Relaxed structures: Ag5Al4

In Ag5Al4, every Al atom was replaced by Ga, Cd, In or Sn. Each began in the structure of Ag5Al4, and the atoms and the lattice relaxed within its symmetry.

Ag5Al4 (Immm), relaxed in PBEsol (VASP):
{"group": "Immm", "cell": {"a": 3.846, "b": 8.673, "c": 8.703}, "sites": [["Ag", "2a", 0, 0, 0], ["Ag", "4g", 0, 0.3263, 0], ["Ag", "4i", 0, 0, 0.3257], ["Al", "8l", 0, 0.3345, 0.3348]]}

Ag5Cd4 (I4/mmm), relaxed in PBEsol (VASP):
{"group": "I4/mmm", "cell": {"a": 8.843, "c": 4.14}, "sites": [["Ag", "2a", 0, 0, 0], ["Ag", "8i", 0, 0.3361, 0], ["Cd", "8h", 0.1668, 0.1668, 0.5]]}

Ag5In4 (Immm), held on the lattice of Ag5Al4, relaxed in PBEsol (VASP):
{"group": "Immm", "cell": {"a": 3.846, "b": 8.674, "c": 8.702}, "sites": [["Ag", "2a", 0, 0, 0], ["Ag", "4g", 0, 0.3365, 0], ["Ag", "4i", 0, 0, 0.3364], ["In", "8l", 0, 0.3344, 0.3345]]}
